Crystal record: Y4SbAs3 (Pm-3m)

This crystal was modelled from YSb (Fm-3m) by replacing 75% of the Sb by As in an ordered pattern.

We optimised the atoms and lattice with plane-wave r2SCAN in VASP, keeping the symmetry. For comparison we relaxed it with PBEsol (Quantum ESPRESSO).

Computing times, on virtual CPUs of a shared Intel Xeon server
Method | k-points | One run
r2SCAN (VASP) | 6×6×6 | not given
PBEsol (Quantum ESPRESSO) | 6×6×6 | 2.6 min on 2 CPUs
HSE06 (VASP) | 6×6×6 | not given
One run is the wall time to compute the 8-atom cell from scratch, at fixed geometry with those k-points, plus any analysis of its bands, orbitals and charges, which differs between methods. HSE06 (VASP) takes its exact exchange from every second k-point along each axis.

The thermal expansion is from quasi-harmonic theory to first order, for the perfect crystal. Against 74 measured crystals, r2SCAN's mean coefficient was typically 10% off, and one time in ten 30% or more. PBEsol's was no worse, at 9% and 21%. The phonons were computed in supercells, with k-meshes of their own. The learned potential's expansion is only a rough guide: typically 10% off PBEsol's, and at times a third or more. The heat capacity is that of harmonic phonons and any free electrons at the static lattice, with the work of expansion. Against 65 measured crystals, the heat capacity in r2SCAN or PBEsol was typically 1.5% off, and one time in ten 5% or more.

data_Y4SbAs3
_symmetry_space_group_name_H-M 'Pm-3m'
_symmetry_Int_Tables_number 221
_cell_length_a 5.929
_cell_length_b 5.929
_cell_length_c 5.929
_cell_angle_alpha 90
_cell_angle_beta 90
_cell_angle_gamma 90
loop_
_atom_site_label
_atom_site_fract_x
_atom_site_fract_y
_atom_site_fract_z
Y1 0 0 0.5
Y2 0.5 0.5 0.5
As1 0 0.5 0.5
Sb1 0 0 0

At 0 K, r2SCAN finds no imaginary vibration at the zone centre. Its r2SCAN energy of mixing from YSb and YAs in the Fm-3m structure is +48 meV/atom.

Formation energy (eV/atom): r2SCAN gives −1.688, PBEsol gives −1.456
Volume per atom (Å³): r2SCAN gives 26.05, PBEsol gives 25.02
Mean linear thermal expansion coefficient at 300 K (10⁻⁶/K): r2SCAN gives 10.3, PBEsol gives 10.4
Heat capacity at constant pressure at 300 K (J/(K·mol of atoms)): r2SCAN gives 24.2, PBEsol gives 24.2

It has no band gap in r2SCAN. It has none in HSE06 either.